Relaxed structures: Zn5Se2Te3

Biaxial strain was applied to Zn5Se2Te3 in the (0001) plane. Positive strain is tensile. Indices refer to the conventional cell of the ordered crystal (R3m). On the cubic axes of the simpler crystal in which Se and Te aren't told apart, (0001) is of the type {111}. The atoms and the rest of the lattice relaxed, so that the only stress is the imposed one.

Zn5Se2Te3 (R3m), -1.2% biaxial strain in the (0001) plane, relaxed in PBEsol (VASP):
{"group": "R3m", "cell": {"a": 4.127, "c": 51.42}, "sites": [["Se", "3a", 0, 0, 0.5524], ["Se", "3a", 0, 0, 0.9477], ["Te", "3a", 0, 0, 0.1526], ["Te", "3a", 0, 0, 0.3465], ["Te", "3a", 0, 0, 0.7496], ["Zn", "3a", 0, 0, 0.1019], ["Zn", "3a", 0, 0, 0.2954], ["Zn", "3a", 0, 0, 0.505], ["Zn", "3a", 0, 0, 0.6988], ["Zn", "3a", 0, 0, 0.9]]}

Zn5Se2Te3 (R3m), -2.4% biaxial strain in the (0001) plane, relaxed in PBEsol (VASP):
{"group": "R3m", "cell": {"a": 4.077, "c": 51.827}, "sites": [["Se", "3a", 0, 0, 0.0525], ["Se", "3a", 0, 0, 0.4478], ["Te", "3a", 0, 0, 0.2507], ["Te", "3a", 0, 0, 0.6538], ["Te", "3a", 0, 0, 0.8476], ["Zn", "3a", 0, 0, 0.0997], ["Zn", "3a", 0, 0, 0.3009], ["Zn", "3a", 0, 0, 0.4947], ["Zn", "3a", 0, 0, 0.7044], ["Zn", "3a", 0, 0, 0.8978]]}

Zn5Se2Te3 (R3m), -3.6% biaxial strain in the (0001) plane, relaxed in PBEsol (VASP):
{"group": "R3m", "cell": {"a": 4.027, "c": 52.25}, "sites": [["Se", "3a", 0, 0, 0.552], ["Se", "3a", 0, 0, 0.9472], ["Te", "3a", 0, 0, 0.1521], ["Te", "3a", 0, 0, 0.3459], ["Te", "3a", 0, 0, 0.749], ["Zn", "3a", 0, 0, 0.1025], ["Zn", "3a", 0, 0, 0.2958], ["Zn", "3a", 0, 0, 0.5056], ["Zn", "3a", 0, 0, 0.6994], ["Zn", "3a", 0, 0, 0.9005]]}

Zn5Se2Te3 (R3m), -3.6% biaxial strain in the (0001) plane, other dimensions held, relaxed in PBEsol (VASP):
{"group": "R3m", "cell": {"a": 4.027, "c": 51.022}, "sites": [["Se", "3a", 0, 0, 0.5524], ["Se", "3a", 0, 0, 0.9475], ["Te", "3a", 0, 0, 0.1524], ["Te", "3a", 0, 0, 0.3461], ["Te", "3a", 0, 0, 0.7492], ["Zn", "3a", 0, 0, 0.1023], ["Zn", "3a", 0, 0, 0.2955], ["Zn", "3a", 0, 0, 0.5054], ["Zn", "3a", 0, 0, 0.6991], ["Zn", "3a", 0, 0, 0.9002]]}
